Relaxed structures: Cs2RbInI4

In Cs2RbInI4, every Rb atom was replaced by Li, Na or K. Each began in the structure of Cs2RbInI4, and the atoms and the lattice relaxed within its symmetry.

Cs2RbInI4 (P2/m), relaxed in r2SCAN+rVV10 (our DFT code):
{"group": "P2/m", "cell": {"a": 9.028, "b": 5.212, "c": 9.072, "beta": 109.33}, "sites": [["Cs", "1a", 0, 0, 0], ["Cs", "1e", 0.5, 0.5, 0], ["I", "2m", 0.2502, 0, 0.7293], ["I", "2n", 0.2644, 0.5, 0.2744], ["In", "1g", 0.5, 0, 0.5], ["Rb", "1f", 0, 0.5, 0.5]]}

Cs2RbInI4 (P2/m), relaxed in mBEEF (VASP):
{"group": "P2/m", "cell": {"a": 9.286, "b": 5.364, "c": 9.301, "beta": 109.39}, "sites": [["Cs", "1a", 0, 0, 0], ["Cs", "1e", 0.5, 0.5, 0], ["I", "2m", 0.2488, 0, 0.7314], ["I", "2n", 0.2614, 0.5, 0.2713], ["In", "1g", 0.5, 0, 0.5], ["Rb", "1f", 0, 0.5, 0.5]]}

Cs2LiInI4 (P2/m), unstable to distortion according to a learned potential, relaxed in PBEsol (our DFT code):
{"group": "P2/m", "cell": {"a": 8.547, "b": 4.92, "c": 8.694, "beta": 108.6}, "sites": [["Cs", "1a", 0, 0, 0], ["Cs", "1e", 0.5, 0.5, 0], ["I", "2m", 0.2181, 0, 0.7013], ["I", "2n", 0.2374, 0.5, 0.2992], ["In", "1g", 0.5, 0, 0.5], ["Li", "1f", 0, 0.5, 0.5]]}

Cs2LiInI4 (P2/m), unstable to distortion according to a learned potential, relaxed in r2SCAN+rVV10 (our DFT code):
{"group": "P2/m", "cell": {"a": 8.618, "b": 4.925, "c": 8.805, "beta": 108.24}, "sites": [["Cs", "1a", 0, 0, 0], ["Cs", "1e", 0.5, 0.5, 0], ["I", "2m", 0.2179, 0, 0.7019], ["I", "2n", 0.238, 0.5, 0.2965], ["In", "1g", 0.5, 0, 0.5], ["Li", "1f", 0, 0.5, 0.5]]}

Cs2LiInI4 (P2/m), unstable to distortion according to a learned potential, relaxed in mBEEF (VASP) (doubtful: it relaxed to a cell whose proportions differ from the given one's by over 8%):
{"group": "P2/m", "cell": {"a": 8.619, "b": 5.419, "c": 8.863, "beta": 108.53}, "sites": [["Cs", "1a", 0, 0, 0], ["Cs", "1e", 0.5, 0.5, 0], ["I", "2m", 0.2455, 0, 0.7249], ["I", "2n", 0.2128, 0.5, 0.3116], ["In", "1g", 0.5, 0, 0.5], ["Li", "1f", 0, 0.5, 0.5]]}

Cs2NaInI4 (P2/m), relaxed in PBEsol (our DFT code):
{"group": "P2/m", "cell": {"a": 8.729, "b": 4.999, "c": 8.781, "beta": 108.94}, "sites": [["Cs", "1a", 0, 0, 0], ["Cs", "1e", 0.5, 0.5, 0], ["I", "2m", 0.2278, 0, 0.7088], ["I", "2n", 0.2518, 0.5, 0.2873], ["In", "1g", 0.5, 0, 0.5], ["Na", "1f", 0, 0.5, 0.5]]}

Cs2NaInI4 (P2/m), relaxed in r2SCAN+rVV10 (our DFT code):
{"group": "P2/m", "cell": {"a": 8.768, "b": 4.994, "c": 8.874, "beta": 108.63}, "sites": [["Cs", "1a", 0, 0, 0], ["Cs", "1e", 0.5, 0.5, 0], ["I", "2m", 0.2253, 0, 0.708], ["I", "2n", 0.2493, 0.5, 0.2872], ["In", "1g", 0.5, 0, 0.5], ["Na", "1f", 0, 0.5, 0.5]]}

Cs2NaInI4 (P2/m), relaxed in mBEEF (VASP):
{"group": "P2/m", "cell": {"a": 8.972, "b": 5.179, "c": 9.032, "beta": 108.86}, "sites": [["Cs", "1a", 0, 0, 0], ["Cs", "1e", 0.5, 0.5, 0], ["I", "2m", 0.2261, 0, 0.71], ["I", "2n", 0.2457, 0.5, 0.2874], ["In", "1g", 0.5, 0, 0.5], ["Na", "1f", 0, 0.5, 0.5]]}

Cs2KInI4 (P2/m), relaxed in PBEsol (our DFT code):
{"group": "P2/m", "cell": {"a": 8.893, "b": 5.125, "c": 8.931, "beta": 109.28}, "sites": [["Cs", "1a", 0, 0, 0], ["Cs", "1e", 0.5, 0.5, 0], ["I", "2m", 0.2442, 0, 0.7226], ["I", "2n", 0.2623, 0.5, 0.2787], ["In", "1g", 0.5, 0, 0.5], ["K", "1f", 0, 0.5, 0.5]]}

Cs2KInI4 (P2/m), relaxed in r2SCAN+rVV10 (our DFT code):
{"group": "P2/m", "cell": {"a": 8.936, "b": 5.142, "c": 8.999, "beta": 109.17}, "sites": [["Cs", "1a", 0, 0, 0], ["Cs", "1e", 0.5, 0.5, 0], ["I", "2m", 0.2416, 0, 0.722], ["I", "2n", 0.2599, 0.5, 0.2782], ["In", "1g", 0.5, 0, 0.5], ["K", "1f", 0, 0.5, 0.5]]}

Cs2KInI4 (P2/m), relaxed in mBEEF (VASP):
{"group": "P2/m", "cell": {"a": 9.182, "b": 5.298, "c": 9.21, "beta": 109.34}, "sites": [["Cs", "1a", 0, 0, 0], ["Cs", "1e", 0.5, 0.5, 0], ["I", "2m", 0.2406, 0, 0.7238], ["I", "2n", 0.2575, 0.5, 0.2758], ["In", "1g", 0.5, 0, 0.5], ["K", "1f", 0, 0.5, 0.5]]}
